Relaxed structures: Sc2InN3

In Sc2InN3, every In atom was replaced by Al or Ga. Each began in the structure of Sc2InN3, and the atoms and the lattice relaxed within its symmetry.

Sc2GaN3 (Immm), held on the lattice of Sc2InN3, relaxed in LDA (VASP):
{"group": "Immm", "cell": {"a": 3.195, "b": 4.5, "c": 9.498}, "sites": [["Ga", "2a", 0, 0, 0], ["N", "2d", 0, 0.5, 0], ["N", "4j", 0, 0.5, 0.3367], ["Sc", "4i", 0, 0, 0.335]]}
